Relaxed structures: PbS

Films of PbS with (001) faces were cut to different thicknesses. Each has the bulk's composition, and bare surfaces. The in-plane lattice was held at the bulk's, and all atoms relaxed.

The (001) surface of PbS (Fm-3m), 6.0 Å film, relaxed in r2SCAN:
4
Lattice="4.2244 0 0 0 4.2244 0 0 0 15.9872" pbc="T T F"
Pb 2.112 2.112 6.567
S 0 0 6.763
S 2.112 2.112 9.224
Pb 0 0 9.421

The (001) surface of PbS (Fm-3m), 9.0 Å film, relaxed in r2SCAN:
6
Lattice="4.2244 0 0 0 4.2244 0 0 0 18.9743" pbc="T T F"
S 0 0 6.599
Pb 2.112 2.112 6.618
Pb 0 0 9.487
S 2.112 2.112 9.487
S 0 0 12.375
Pb 2.112 2.112 12.356

The (001) surface of PbS (Fm-3m), 11.9 Å film, relaxed in r2SCAN:
8
Lattice="4.2244 0 0 0 4.2244 0 0 0 21.9615" pbc="T T F"
Pb 2.112 2.112 6.493
S 0 0 6.627
S 2.112 2.112 9.193
Pb 0 0 9.337
Pb 2.112 2.112 12.625
S 0 0 12.768
S 2.112 2.112 15.335
Pb 0 0 15.469

The (001) surface of PbS (Fm-3m), 14.9 Å film, relaxed in r2SCAN:
10
Lattice="4.2244 0 0 0 4.2244 0 0 0 24.9487" pbc="T T F"
S 0 0 6.619
Pb 2.112 2.112 6.598
Pb 0 0 9.419
S 2.112 2.112 9.392
S 0 0 12.474
Pb 2.112 2.112 12.474
Pb 0 0 15.529
S 2.112 2.112 15.557
S 0 0 18.329
Pb 2.112 2.112 18.35
